Relaxed structures: Mg2SiO4

In Mg2SiO4, one Si atom in 4 was replaced by Ni or Zn. All runs used one cell of 28 atoms, in which the atoms and the lattice relaxed.

Ni substituting for Si in Mg2SiO4 (Imma), 1 in 4, spin-polarized, relaxed in r2SCAN (VASP):
28
Lattice="-5.7341 0 0 2.8671 5.7661 -4.1215 -2.8671 -5.7799 -4.1408" pbc="T T T"
Mg -4.292 -1.508 -6.212
Mg -1.442 -1.508 -6.212
O -5.734 -0.057 -6.246
O -2.867 0.109 -6.227
O 0 3.016 -6.011
O -2.867 -2.91 -5.923
Ni 0 1.364 -5.125
Mg -2.867 2.906 -4.386
O -1.364 4.342 -4.186
O 1.364 4.342 -4.186
O -7.106 -4.366 -4.064
O -4.362 -4.366 -4.064
O -4.367 -1.405 -4.085
O -1.367 -1.405 -4.085
Mg -2.867 -0.027 -4.102
O -4.264 1.429 -4.115
O -1.47 1.429 -4.115
Mg -2.867 -2.896 -3.896
Si -5.734 -4.39 -3.162
Si -5.734 -1.381 -3.178
O -5.734 -2.883 -2.357
O -2.867 2.864 -2.319
O -5.734 -0.124 -2.111
O -2.867 -0.066 -1.993
Mg -4.295 1.457 -2.035
Mg -1.439 1.457 -2.035
Si -2.867 -1.361 -0.978
Mg -5.734 -0.014 -0.011

Ni substituting for Si in Mg2SiO4 (Imma), 1 in 4, spin-polarized, relaxed in PBEsol (VASP):
28
Lattice="-5.7502 0 0 2.8751 5.7815 -4.1301 -2.8751 -5.7999 -4.156" pbc="T T T"
O -5.75 -0.059 -6.258
Mg -4.303 -1.518 -6.229
Mg -1.448 -1.518 -6.229
O -2.875 0.099 -6.243
O 0 3.022 -6.021
O -2.875 -2.924 -5.938
Ni 0 1.363 -5.141
Mg -2.875 2.911 -4.402
O -1.372 4.355 -4.19
O 1.372 4.355 -4.19
O -7.13 -4.383 -4.081
O -4.371 -4.383 -4.081
O -4.375 -1.415 -4.1
O -1.375 -1.415 -4.1
Mg -2.875 -0.027 -4.117
O -4.277 1.434 -4.128
O -1.473 1.434 -4.128
Mg -2.875 -2.909 -3.903
Si -5.75 -4.409 -3.174
Si -5.75 -1.384 -3.191
O -5.75 -2.894 -2.366
O -2.875 2.873 -2.326
O -5.75 -0.124 -2.116
O -2.875 -0.063 -2.002
Mg -4.308 1.462 -2.044
Mg -1.442 1.462 -2.044
Si -2.875 -1.36 -0.977
Mg -5.75 -0.015 -0.012

Zn substituting for Si in Mg2SiO4 (Imma), 1 in 4, spin-polarized, relaxed in r2SCAN (VASP):
28
Lattice="-5.7433 0 0 2.8716 5.8244 -4.1784 -2.8716 -5.7781 -4.1139" pbc="T T T"
Mg -5.743 0.027 -8.271
Mg -4.275 -1.445 -6.25
Mg -1.468 -1.445 -6.25
O -5.743 -0.114 -6.288
O -2.872 0.192 -6.249
O 0 3.113 -6.093
O -2.872 -2.881 -5.919
Zn 0 1.404 -5.198
Mg -2.872 2.979 -4.507
O -1.366 4.394 -4.234
O 1.366 4.394 -4.234
O -4.378 -1.373 -4.109
O -1.365 -1.373 -4.109
Mg -2.872 0.013 -4.079
O -7.121 -4.353 -4.048
O -4.365 -4.353 -4.048
O -4.203 1.5 -4.044
O -1.54 1.5 -4.044
Mg -2.872 -2.859 -3.882
Si -5.743 -1.362 -3.2
Si -5.743 -4.386 -3.149
O -5.743 -2.863 -2.377
O -2.872 2.829 -2.38
O -5.743 -0.122 -2.111
O -2.872 -0.048 -1.965
Mg -4.321 1.426 -2.018
Mg -1.423 1.426 -2.018
Si -2.872 -1.372 -0.985

Zn substituting for Si in Mg2SiO4 (Imma), 1 in 4, spin-polarized, relaxed in PBEsol (VASP):
28
Lattice="-5.7444 0 0 2.8722 5.8405 -4.1676 -2.8722 -5.8204 -4.14" pbc="T T T"
Mg -4.286 -1.481 -6.262
Mg -1.459 -1.481 -6.262
O -5.744 -0.109 -6.311
O -2.872 0.164 -6.258
O 0 3.105 -6.082
O -2.872 -2.92 -5.948
Zn 0 1.375 -5.169
Mg -2.872 2.97 -4.479
O -1.371 4.406 -4.22
O 1.371 4.406 -4.22
Mg -2.872 5.819 -4.168
O -7.128 -4.39 -4.075
O -4.361 -4.39 -4.075
O -4.372 -1.402 -4.128
O -1.373 -1.402 -4.128
Mg -2.872 -0.004 -4.092
O -4.197 1.499 -4.067
O -1.548 1.499 -4.067
Mg -2.872 -2.898 -3.888
Si -5.744 -4.416 -3.171
Si -5.744 -1.382 -3.213
O -5.744 -2.89 -2.388
O -2.872 2.873 -2.318
O -5.744 -0.128 -2.128
O -2.872 -0.054 -1.976
Mg -4.308 1.443 -2.037
Mg -1.436 1.443 -2.037
Si -2.872 -1.381 -0.987

Zn substituting for Si in Mg2SiO4 (Imma), 1 in 4, spin-polarized, relaxed in HSE06 (VASP):
28
Lattice="-5.7632 0 0 2.8816 5.833 -4.2172 -2.8816 -5.767 -4.1248" pbc="T T T"
Mg -5.763 0.041 -8.296
Mg -4.29 -1.424 -6.295
Mg -1.474 -1.424 -6.295
O -5.763 -0.13 -6.336
O -2.882 0.236 -6.281
O -2.882 -2.859 -5.931
Zn 0 1.423 -5.295
Mg -2.882 3.004 -4.568
O -1.361 4.395 -4.279
O 1.361 4.395 -4.279
O -7.14 -4.339 -4.056
O -4.386 -4.339 -4.056
O -4.401 -1.347 -4.123
O -1.362 -1.347 -4.123
Mg -2.882 0.013 -4.068
O -4.216 1.501 -4.039
O -1.548 1.501 -4.039
Mg -2.882 -2.839 -3.899
Si -5.763 -4.372 -3.16
Si -5.763 -1.345 -3.214
O -2.882 2.788 -2.482
O -5.763 -2.847 -2.396
O -5.763 -0.119 -2.115
O -2.882 -0.046 -1.961
Mg -4.339 1.42 -2.004
Mg -1.425 1.42 -2.004
O -2.882 -2.695 -1.936
Si -2.882 -1.374 -0.992
